Tl2AlGaS4 (I-42m)

Tl2AlGaS4 was modelled from InGaSe2 (I4cm) by replacing 50% of the Ga by Al in an ordered pattern, then replacing Se by S, then replacing In by Tl.

The geometry is from r2SCAN (our DFT code, 500 eV cutoff) under symmetry constraints. Values from the hybrid HSE06 (our DFT code) and PBEsol (our DFT code) follow a separate relaxation.

Computing times, on virtual CPUs of a shared AMD EPYC server
Method | k-points | One run
r2SCAN (our DFT code) | 8×8×8 | 93 s on 1 CPU
PBEsol (our DFT code) | 8×8×8 | 56 s on 1 CPU
r2SCAN+SOC (our DFT code) | 8×8×8 | 96 s on 2 CPUs
rMS-RPBEl (VASP) | 8×8×8 | not given
HSE03 (VASP) | 4×4×4 | not given
HSE06 (our DFT code) | 8×8×8 | 94 s on 12 CPUs
One run is the wall time to compute the 8-atom cell from scratch, at fixed geometry with those k-points, plus any analysis of its bands, orbitals and charges, which differs between methods.

A machine-learned potential finds that this structure, once disturbed, distorts and gains at least 51 meV per atom. The formation energy's elemental references include the S8 molecule. HSE06 tends to make a metal's bands too wide and its moments too large, so a GGA is often nearer to measurement. The density of states is a broadened average over interpolated bands, and can be 20% or more from the value at the Fermi level itself.

The crystal is tetragonal (I-42m). Its primitive cell in fractional coordinates:
a, b, c = 6.502, 6.502, 6.502 Å; α, β, γ = 102.5°, 102.5°, 124.56°
Al 0.3236 0.8236 0.5
Ga 0.8236 0.3236 0.5
S 0.7193 0.2193 0.7972
S 0.928 0.7252 0.5
S 0.4221 0.9221 0.2028
S 0.2252 0.428 0.5
Tl 0.0736 0.0736 0
Tl 0.5736 0.5736 0

Property | Method and value
Formation energy (eV/atom) | r2SCAN gives −0.853, HSE06 gives −0.788, PBEsol gives −0.696
Volume per atom (Å³) | r2SCAN gives 25.04, HSE06 gives 25.55, PBEsol gives 24.02
Density of states at E_F (states/eV per atom) | r2SCAN gives 0.09, HSE06 gives 0.06, PBEsol gives 0.11
Highest phonon at Γ (cm⁻¹) | r2SCAN gives 463, HSE06 gives 465, PBEsol gives 456

It has no band gap in r2SCAN, and the states at the Fermi level are mainly Tl p and S p. It has none in HSE06 either. Local-orbital vdW-DF in the program SIESTA disagrees on the volume per atom, giving 28.00 Å³.

At 0 K, r2SCAN finds it unstable, with imaginary vibration at the zone centre (down to 62i cm⁻¹).